Crystal record: Zr4InGa (C2/m)

Zr4InGa was derived from Ti4InGa (C2/m) by replacing Ti by Zr.

How was it computed?
VASP relaxed the cell in r2SCAN, with PBE PAW potentials (Ga_d, Zr_sv, In_d), a 450 eV cutoff, Gaussian smearing of 0.1 eV. That geometry also served for TM (VASP). A copy was also relaxed with PBEsol (VASP) and the machine-learned potential SevenNet-0.

Computing times, on virtual CPUs of a shared Intel Xeon server
Method | k-points | One run
r2SCAN (VASP) | 13×13×5 | not given
r2SCAN (GPAW) | 13×13×5 | 9.1 min on 8 CPUs
PBEsol (VASP) | 13×13×5 | not given
TM (VASP) | 13×13×5 | not given
SevenNet-0 | n/a | under 1 s on 1 CPU
One run is the wall time to compute the 6-atom cell from scratch, at fixed geometry with those k-points, plus any analysis of its bands, orbitals and charges, which differs between methods.

TM is Tao and Mo's meta-GGA, which comes from an expansion of the density matrix. The density of states is a broadened average over interpolated bands, and can be 20% or more from the value at the Fermi level itself. A review of the runs doubts the density of states, as the average over energy may be far from the value at the Fermi level itself, and can even change the other way.

Where are the atoms?
Monoclinic, C2/m (No. 12), with a = 10.601 Å, b = 3.294 Å, c = 7.943 Å, β = 111.9°
Zr 4i (0.3365, 0, 0.179), 4i (0.6573, 0, 0.339)
Ga 2c (0, 0, 1/2)
In 2a (0, 0, 0)

What is known of its stability?
At 0 K, SevenNet-0 finds no imaginary vibration in a supercell of 48 atoms.

What does the calculation predict?
Property | r2SCAN | PBEsol | SevenNet-0 | TM
Formation energy (eV/atom) | −0.361 | −0.339 | −0.322 | n/a
Volume per atom (Å³) | 21.44 | 20.73 | 21.76 | n/a
Bulk modulus (GPa) | n/a | n/a | 108 | n/a
Density of states at E_F (states/eV per atom) | 0.63 | 0.76 | n/a | 0.72

It has no band gap in r2SCAN, and the states at the Fermi level are mainly Zr d.